Relaxed structures: YVO3

The crystal structure of YVO3 was changed from Pnma to P63/mmc or P21/c. The composition was held, and the atoms and the lattice relaxed within each structure's symmetry.

YVO3 (P63/mmc), spin-polarized, unstable to distortion according to a learned potential, relaxed in PBEsol (VASP):
{"group": "P6_3/mmc", "cell": {"a": 3.416, "c": 12.098}, "sites": [["O", "2b", 0, 0, 0.25], ["O", "4f", "1/3", "2/3", 0.0874], ["V", "2c", "1/3", "2/3", 0.25], ["Y", "2a", 0, 0, 0]]}
